Trigonal Hf6GaN from first principles

This crystal was derived from Ti6GaN (R-3) by replacing Ti by Hf.

How was it computed?
r2SCAN: meta-GGA DFT (VASP), gave the structure
HSE06: hybrid DFT (VASP), at the r2SCAN geometry
PBEsol: plane-wave DFT (VASP), relaxed for itself
MACE-MPA-0: machine-learned potential, relaxed for itself

Computing times, on virtual CPUs of a shared Intel Xeon server
Method | k-points | One run
r2SCAN (VASP) | 8×8×8 | 5.4 min on 2 CPUs
PBEsol (VASP) | 8×8×8 | 4.3 min on 1 CPU
rSCAN (VASP) | 8×8×8 | 4.4 min on 4 CPUs
SCAN+rVV10 (VASP) | 8×8×8 | 3.9 min on 4 CPUs
HSE06 (VASP) | 6×6×6 | 20 min on 16 CPUs
HSEsol (VASP) | 6×6×6 | 22 min on 16 CPUs
MACE-MPA-0 | n/a | under 1 s on 1 CPU
One run is the wall time to compute the 8-atom cell from scratch, at fixed geometry with those k-points, plus any analysis of its bands, orbitals and charges, which differs between methods. HSE06 (VASP) takes its exact exchange from every second k-point along each axis. HSEsol (VASP) takes its exact exchange from every second k-point along each axis.

HSE06 tends to make a metal's bands too wide and its moments too large, so a GGA is often nearer to measurement. The density of states is a broadened average over interpolated bands, and can be 20% or more from the value at the Fermi level itself.

What does the calculation predict?
Property | Method and value
Formation energy (eV/atom) | r2SCAN gives −0.597, PBEsol gives −0.591, MACE-MPA-0 gives −0.537
Volume per atom (Å³) | r2SCAN gives 18.85, PBEsol gives 18.42, MACE-MPA-0 gives 18.78
Density of states at E_F (states/eV per atom) | r2SCAN gives 0.69, HSE06 gives 0.49, PBEsol gives 0.80

It has no band gap in r2SCAN, and the states at the Fermi level are mainly Hf d. It has none in HSE06 or HSEsol either.

What is known of its stability?
At 0 K, MACE-MPA-0 finds almost no stiffness against one strain.

Where are the atoms?
data_Hf6GaN
_symmetry_space_group_name_H-M 'R-3'
_symmetry_Int_Tables_number 148
_cell_length_a 8.351
_cell_length_b 8.351
_cell_length_c 7.492
_cell_angle_alpha 90
_cell_angle_beta 90
_cell_angle_gamma 120
loop_
_atom_site_label
_atom_site_fract_x
_atom_site_fract_y
_atom_site_fract_z
N1 0 0 0.5
Hf1 0.2547 0.4148 0.0066
Ga1 0 0 0